Relaxed structures: Cu4CrSe4

In Cu4CrSe4, one Cr atom in 4 was replaced by Mo, In or W. All runs used one cell of 36 atoms, in which the atoms and the lattice relaxed.

Cu4CrSe4 (I-42m), spin-polarized, relaxed in PBEsol:
{"group": "I-42m", "cell": {"a": 5.488, "c": 11.14}, "sites": [["Cr", "2a", 0, 0, 0], ["Cu", "4c", 0, 0.5, 0], ["Cu", "4e", 0, 0, 0.244], ["Se", "8i", 0.2484, 0.2484, 0.3751]]}

Mo substituting for Cr in Cu4CrSe4 (I-42m), 1 in 4, spin-polarized, relaxed in PBEsol:
{"group": "I-4m2", "cell": {"a": 7.772, "c": 22.419}, "sites": [["Cr", "2b", 0, 0, 0.5], ["Cr", "2c", 0, 0.5, 0.25], ["Cr", "2d", 0, 0.5, 0.75], ["Cu", "4e", 0, 0, 0.1225], ["Cu", "4e", 0, 0, 0.3785], ["Cu", "4f", 0, 0.5, 0.1292], ["Cu", "4f", 0, 0.5, 0.6305], ["Cu", "8g", 0.2498, 0.2498, 0], ["Cu", "8h", 0.2489, 0.2511, 0.25], ["Mo", "2a", 0, 0, 0], ["Se", "8i", 0, 0.2457, 0.6878], ["Se", "8i", 0, 0.246, 0.1875], ["Se", "8i", 0, 0.2534, 0.9368], ["Se", "8i", 0, 0.2536, 0.4371]]}

In substituting for Cr in Cu4CrSe4 (I-42m), 1 in 4, spin-polarized, relaxed in PBEsol:
{"group": "I-4m2", "cell": {"a": 7.799, "c": 22.511}, "sites": [["Cr", "2b", 0, 0, 0.5], ["Cr", "2c", 0, 0.5, 0.25], ["Cr", "2d", 0, 0.5, 0.75], ["Cu", "4e", 0, 0, 0.1217], ["Cu", "4e", 0, 0, 0.3789], ["Cu", "4f", 0, 0.5, 0.1271], ["Cu", "4f", 0, 0.5, 0.6361], ["Cu", "8g", 0.2473, 0.2473, 0.5], ["Cu", "8h", 0.2484, 0.2516, 0.25], ["In", "2a", 0, 0, 0], ["Se", "8i", 0, 0.2425, 0.6903], ["Se", "8i", 0, 0.2512, 0.4377], ["Se", "8i", 0, 0.253, 0.1877], ["Se", "8i", 0, 0.2703, 0.9325]]}

W substituting for Cr in Cu4CrSe4 (I-42m), 1 in 4, spin-polarized, relaxed in PBEsol:
{"group": "I-4m2", "cell": {"a": 7.774, "c": 22.45}, "sites": [["Cr", "2b", 0, 0, 0.5], ["Cr", "2c", 0, 0.5, 0.25], ["Cr", "2d", 0, 0.5, 0.75], ["Cu", "4e", 0, 0, 0.1226], ["Cu", "4e", 0, 0, 0.3786], ["Cu", "4f", 0, 0.5, 0.1295], ["Cu", "4f", 0, 0.5, 0.6313], ["Cu", "8g", 0.2499, 0.2499, 0.5], ["Cu", "8h", 0.2485, 0.2515, 0.25], ["Se", "8i", 0, 0.245, 0.6879], ["Se", "8i", 0, 0.2455, 0.1874], ["Se", "8i", 0, 0.2531, 0.937], ["Se", "8i", 0, 0.2539, 0.437], ["W", "2a", 0, 0, 0]]}
